Relaxed structures: Ga3As2Sb

In Ga3As2Sb, every Ga atom was replaced by Al or In. Each began in the structure of Ga3As2Sb, and the atoms and the lattice relaxed within its symmetry.

Ga3As2Sb (P3m1), relaxed in PBE (VASP):
{"group": "P3m1", "cell": {"a": 4.18, "c": 10.243}, "sites": [["As", "1b", "1/3", "2/3", 0.7565], ["As", "1c", "2/3", "1/3", 0.0772], ["Ga", "1a", 0, 0, 0.6792], ["Ga", "1b", "1/3", "2/3", 0.0003], ["Ga", "1c", "2/3", "1/3", 0.3197], ["Sb", "1a", 0, 0, 0.4171]]}

Ga3As2Sb (P3m1), relaxed in PBE+D3(BJ) (GPAW):
{"group": "P3m1", "cell": {"a": 4.135, "c": 10.138}, "sites": [["As", "1b", "1/3", "2/3", 0.7561], ["As", "1c", "2/3", "1/3", 0.0769], ["Ga", "1a", 0, 0, 0.6789], ["Ga", "1b", "1/3", "2/3", 0.0003], ["Ga", "1c", "2/3", "1/3", 0.32], ["Sb", "1a", 0, 0, 0.4178]]}

Ga3As2Sb (P3m1), relaxed in RPBE (SIESTA):
{"group": "P3m1", "cell": {"a": 4.261, "c": 10.429}, "sites": [["As", "1b", "1/3", "2/3", 0.7563], ["As", "1c", "2/3", "1/3", 0.0775], ["Ga", "1a", 0, 0, 0.6786], ["Ga", "1b", "1/3", "2/3", 0.0003], ["Ga", "1c", "2/3", "1/3", 0.3204], ["Sb", "1a", 0, 0, 0.4168]]}

Al3As2Sb (P3m1), relaxed in PBE+D3(BJ) (GPAW):
{"group": "P3m1", "cell": {"a": 4.12, "c": 10.116}, "sites": [["Al", "1a", 0, 0, 0.6807], ["Al", "1b", "1/3", "2/3", 0], ["Al", "1c", "2/3", "1/3", 0.3183], ["As", "1b", "1/3", "2/3", 0.7565], ["As", "1c", "2/3", "1/3", 0.0754], ["Sb", "1a", 0, 0, 0.4192]]}

Al3As2Sb (P3m1), relaxed in revPBE+D3(BJ) (CP2K):
{"group": "P3m1", "cell": {"a": 4.084, "c": 10.028}, "sites": [["Al", "1a", 0, 0, 0.6813], ["Al", "1b", "1/3", "2/3", 0.0001], ["Al", "1c", "2/3", "1/3", 0.3178], ["As", "1b", "1/3", "2/3", 0.7566], ["As", "1c", "2/3", "1/3", 0.075], ["Sb", "1a", 0, 0, 0.4193]]}

Al3As2Sb (P3m1), relaxed in RPBE (SIESTA):
{"group": "P3m1", "cell": {"a": 4.216, "c": 10.34}, "sites": [["Al", "1a", 0, 0, 0.6799], ["Al", "1b", "1/3", "2/3", 0], ["Al", "1c", "2/3", "1/3", 0.3193], ["As", "1b", "1/3", "2/3", 0.7565], ["As", "1c", "2/3", "1/3", 0.0762], ["Sb", "1a", 0, 0, 0.4181]]}

In3As2Sb (P3m1), relaxed in PBE (VASP):
{"group": "P3m1", "cell": {"a": 4.483, "c": 10.992}, "sites": [["As", "1b", "1/3", "2/3", 0.7558], ["As", "1c", "2/3", "1/3", 0.0768], ["In", "1a", 0, 0, 0.6789], ["In", "1b", "1/3", "2/3", 0.0003], ["In", "1c", "2/3", "1/3", 0.3201], ["Sb", "1a", 0, 0, 0.4181]]}

In3As2Sb (P3m1), relaxed in PBE+D3(BJ) (GPAW):
{"group": "P3m1", "cell": {"a": 4.411, "c": 10.822}, "sites": [["As", "1b", "1/3", "2/3", 0.7556], ["As", "1c", "2/3", "1/3", 0.0764], ["In", "1a", 0, 0, 0.679], ["In", "1b", "1/3", "2/3", 0.0004], ["In", "1c", "2/3", "1/3", 0.3199], ["Sb", "1a", 0, 0, 0.4187]]}

Al3As2Sb (P3m1), held on the lattice of Ga3As2Sb, relaxed in PBE (VASP):
{"group": "P3m1", "cell": {"a": 4.18, "c": 10.243}, "sites": [["Al", "1a", 0, 0, 0.6809], ["Al", "1b", "1/3", "2/3", 0], ["Al", "1c", "2/3", "1/3", 0.3184], ["As", "1b", "1/3", "2/3", 0.7567], ["As", "1c", "2/3", "1/3", 0.0756], ["Sb", "1a", 0, 0, 0.4185]]}

Al3As2Sb (P3m1), held on the lattice of Ga3As2Sb, relaxed in PBE+D3(BJ) (GPAW):
{"group": "P3m1", "cell": {"a": 4.135, "c": 10.138}, "sites": [["Al", "1a", 0, 0, 0.6807], ["Al", "1b", "1/3", "2/3", 0], ["Al", "1c", "2/3", "1/3", 0.3185], ["As", "1b", "1/3", "2/3", 0.7564], ["As", "1c", "2/3", "1/3", 0.0754], ["Sb", "1a", 0, 0, 0.4189]]}
